Relaxed structures: MnCoPtZn

One point defect at a time was put into MnCoPtZn: Co vacancy; Zn vacancy; Mn-on-Pt antisite. The perfect cell has 32 atoms. Its lattice was held, and the atoms relaxed.

MnCoPtZn (F-43m), spin-polarized, relaxed in r2SCAN:
{"group": "F-43m", "cell": {"a": 5.971}, "sites": [["Co", "4d", 0.25, 0.25, 0.75], ["Mn", "4a", 0, 0, 0], ["Pt", "4c", 0.25, 0.25, 0.25], ["Zn", "4b", 0, 0, 0.5]]}

MnCoPtZn (F-43m), spin-polarized, relaxed in PBEsol:
{"group": "F-43m", "cell": {"a": 5.873}, "sites": [["Co", "4d", 0.25, 0.25, 0.75], ["Mn", "4a", 0, 0, 0], ["Pt", "4c", 0.25, 0.25, 0.25], ["Zn", "4b", 0, 0, 0.5]]}

A neutral Co vacancy in MnCoPtZn (F-43m), 32-atom cell, spin-polarized, relaxed in r2SCAN:
{"group": "F-43m", "cell": {"a": 11.942}, "sites": [["Co", "4c", 0.25, 0.25, 0.25], ["Co", "24f", 0, 0, 0.2494], ["Mn", "16e", 0.1228, 0.1228, 0.1228], ["Mn", "16e", 0.1267, 0.1267, 0.6267], ["Pt", "4a", 0, 0, 0], ["Pt", "4b", 0, 0, 0.5], ["Pt", "24g", 0.0029, 0.25, 0.25], ["Zn", "16e", 0.1234, 0.1234, 0.3766], ["Zn", "16e", 0.1263, 0.1263, 0.8737]]}

A neutral Co vacancy in MnCoPtZn (F-43m), 32-atom cell, spin-polarized, relaxed in PBEsol:
{"group": "F-43m", "cell": {"a": 11.746}, "sites": [["Co", "4c", 0.25, 0.25, 0.25], ["Co", "24f", 0, 0, 0.2491], ["Mn", "16e", 0.1238, 0.1238, 0.1238], ["Mn", "16e", 0.1268, 0.1268, 0.6268], ["Pt", "4a", 0, 0, 0], ["Pt", "4b", 0, 0, 0.5], ["Pt", "24g", 0.0031, 0.25, 0.25], ["Zn", "16e", 0.1239, 0.1239, 0.3761], ["Zn", "16e", 0.1282, 0.1282, 0.8718]]}

A neutral Zn vacancy in MnCoPtZn (F-43m), 32-atom cell, spin-polarized, relaxed in r2SCAN:
{"group": "F-43m", "cell": {"a": 11.942}, "sites": [["Co", "16e", 0.1258, 0.1258, 0.1258], ["Co", "16e", 0.1266, 0.1266, 0.6266], ["Mn", "4a", 0, 0, 0], ["Mn", "4b", 0, 0, 0.5], ["Mn", "24g", 0.0013, 0.25, 0.25], ["Pt", "16e", 0.1247, 0.1247, 0.3753], ["Pt", "16e", 0.1287, 0.1287, 0.8713], ["Zn", "4c", 0.25, 0.25, 0.25], ["Zn", "24f", 0, 0, 0.2496]]}

A neutral Zn vacancy in MnCoPtZn (F-43m), 32-atom cell, spin-polarized, relaxed in PBEsol:
{"group": "F-43m", "cell": {"a": 11.746}, "sites": [["Co", "16e", 0.1257, 0.1257, 0.1257], ["Co", "16e", 0.1294, 0.1294, 0.6294], ["Mn", "4a", 0, 0, 0], ["Mn", "4b", 0, 0, 0.5], ["Mn", "24g", 0.0003, 0.25, 0.75], ["Pt", "16e", 0.125, 0.125, 0.375], ["Pt", "16e", 0.1304, 0.1304, 0.8696], ["Zn", "4c", 0.25, 0.25, 0.25], ["Zn", "24f", 0, 0, 0.2483]]}

A neutral Mn-on-Pt antisite in MnCoPtZn (F-43m), 32-atom cell, spin-polarized, relaxed in r2SCAN:
{"group": "F-43m", "cell": {"a": 11.942}, "sites": [["Co", "4c", 0.25, 0.25, 0.25], ["Co", "4d", 0.25, 0.25, 0.75], ["Co", "24f", 0, 0, 0.2478], ["Mn", "4a", 0, 0, 0], ["Mn", "16e", 0.1242, 0.1242, 0.6242], ["Mn", "16e", 0.1266, 0.1266, 0.1266], ["Pt", "4b", 0, 0, 0.5], ["Pt", "24g", 0.0007, 0.25, 0.75], ["Zn", "16e", 0.124, 0.124, 0.876], ["Zn", "16e", 0.1245, 0.1245, 0.3755]]}

A neutral Mn-on-Pt antisite in MnCoPtZn (F-43m), 32-atom cell, spin-polarized, relaxed in PBEsol:
{"group": "F-43m", "cell": {"a": 11.746}, "sites": [["Co", "4c", 0.25, 0.25, 0.25], ["Co", "4d", 0.25, 0.25, 0.75], ["Co", "24f", 0, 0, 0.246], ["Mn", "4a", 0, 0, 0], ["Mn", "16e", 0.125, 0.125, 0.125], ["Mn", "16e", 0.1251, 0.1251, 0.6251], ["Pt", "4b", 0, 0, 0.5], ["Pt", "24g", 0.0002, 0.25, 0.75], ["Zn", "16e", 0.1233, 0.1233, 0.8767], ["Zn", "16e", 0.1247, 0.1247, 0.3753]]}
